Crystal record: Sn2SiGeO8 (P1)

This crystal was built from SnSiO4 (P21; itself made from SiO2 by substitution) by replacing 50% of the Si by Ge in an ordered pattern.

Method
We optimised the atoms and lattice with plane-wave PBEsol in VASP. We then ran the hybrid HSE06@PBE (GPAW) on the result. For comparison we relaxed it with the machine-learned potential MACE-MPA-0+D3(BJ).

Computing times, on virtual CPUs of a shared server
Method | k-points | One run
PBEsol (VASP) | 5×6×3 | not given
mBJ (VASP) | 5×6×3 | not given
HSE06@PBE (GPAW) | 3×3×2 | 2.3 min on 4 CPUs
MACE-MPA-0+D3(BJ) | n/a | under 1 s on 1 CPU
One run is the wall time to compute the 12-atom cell from scratch, at fixed geometry with those k-points, plus any analysis of its bands, orbitals and charges, which differs between methods.

Structure
The crystal is triclinic (P1). Its primitive cell in fractional coordinates:
a, b, c = 5.156, 4.151, 8.116 Å; α, β, γ = 89.93°, 90.14°, 89.93°
O 0.4176 0.252 0.1391
O 0.0517 0.7652 0.7067
O 0.4634 0.2596 0.5963
O 0.9628 0.2865 0.9141
O 0.0268 0.7752 0.066
O 0.9509 0.2617 0.3083
O 0.6038 0.75 0.8585
O 0.53 0.7599 0.4101
Ge 0.0852 0.1897 0.1123
Si 0.9112 0.6752 0.8817
Sn 0.5779 0.2625 0.3573
Sn 0.4186 0.7625 0.6497

Properties
Band gap (eV): PBEsol gives 2.19, HSE06@PBE gives 3.95
Formation energy (eV/atom): PBEsol gives −1.854, MACE-MPA-0+D3(BJ) gives −1.982
Volume per atom (Å³): PBEsol gives 14.47, MACE-MPA-0+D3(BJ) gives 14.94
Bulk modulus (GPa): MACE-MPA-0+D3(BJ) gives 26

In PBEsol the gap is indirect; the valence edge is mainly O p; the conduction edge is mainly Sn s and O p. Local-orbital LDA in the program CP2K disagrees on the volume per atom, giving 13.21 Å³. The force field rigid-ion Morse has no result, as it relaxes the crystal to another structure.

Stability
At 0 K, MACE-MPA-0+D3(BJ) finds no imaginary vibration in a supercell of 48 atoms.